ZrTiSe3Te (P3m1)

The starting structure is that of ZrSe2 (P-3m1), with 1/4 of the Se replaced by Te and 1/2 of the Zr replaced by Ti in one ordered arrangement.

Structure relaxed by r2SCAN+rVV10 in our DFT code. Also run on that structure: the hybrid HSE06 (our DFT code) and AM05+SOC (VASP). Relaxed separately: rVV10 (our DFT code).

Computing times, on virtual CPUs of a shared AMD EPYC server
Method | k-points | One run
r2SCAN+rVV10 (our DFT code) | 12×12×3 | 63 s on 1 CPU
r2SCAN+rVV10 (VASP) | 12×12×3 | not given
rVV10 (our DFT code) | 12×12×3 | 48 s on 1 CPU
AM05+SOC (VASP) | 12×12×3 | not given
SCAN (VASP) | 12×12×3 | not given
mBEEF (VASP) | 12×12×3 | not given
HSE06 (our DFT code) | 11×11×3 | 3.2 min on 8 CPUs
HSE12 (VASP) | 7×7×2 | not given
PBEsol+DMFT (w2dynamics) | 10×10×4 | not given
One run is the wall time to compute the 6-atom cell from scratch, at fixed geometry with those k-points, plus any analysis of its bands, orbitals and charges, which differs between methods. DMFT's k-points and times are for primitive cells, which can have fewer atoms, and one run covers its bands and all the iterations of its loop.

HSE06 tends to make a metal's bands too wide and its moments too large, so a GGA is often nearer to measurement. The density of states is a broadened average over interpolated bands, and can be 20% or more from the value at the Fermi level itself.

Property | Method and value
Formation energy (eV/atom) | r2SCAN+rVV10 gives −1.322, rVV10 gives −1.090
Volume per atom (Å³) | r2SCAN+rVV10 gives 25.28, rVV10 gives 25.75
Bulk modulus (GPa) | rVV10 gives 34
Density of states at E_F (states/eV per atom) | r2SCAN+rVV10 gives 0.21, HSE06 gives 0.14, rVV10 gives 0.27, AM05+SOC gives 0.28
Shear modulus (GPa) | rVV10 gives 21
Highest phonon at Γ (cm⁻¹) | r2SCAN+rVV10 gives 291, rVV10 gives 271

It has no band gap in r2SCAN+rVV10, and the states at the Fermi level are mainly Ti d and Zr d. It has none in HSE06 either. LDA in the program VASP disagrees on the volume per atom, giving 22.93 Å³. Dynamical mean-field theory (PBEsol+DMFT in w2dynamics; U = 3.7 eV and J = 0.57 eV on Ti d; a static U of 3 eV on Se p and 2 eV on Te p) describes the paramagnet at 600 K. Such results depend on U and J, and some true Mott insulators stay metals. The paramagnet is a Fermi liquid. It has a mass enhancement of 1.1 and no large unscreened d moment.

At 0 K, r2SCAN+rVV10 finds no imaginary vibration at the zone centre.

The crystal is trigonal (P3m1). Its primitive cell in POSCAR format:
ZrTiSe3Te
1.0
3.729 0 0
-1.8645 3.2294 0
0 0 12.5973
Ti Se Zr Te
1 3 1 1
Direct
0 0 0.0181
0.6667 0.3333 0.3667
0.3333 0.6667 0.1257
0.3333 0.6667 0.6203
0 0 0.4935
0.6667 0.3333 0.8757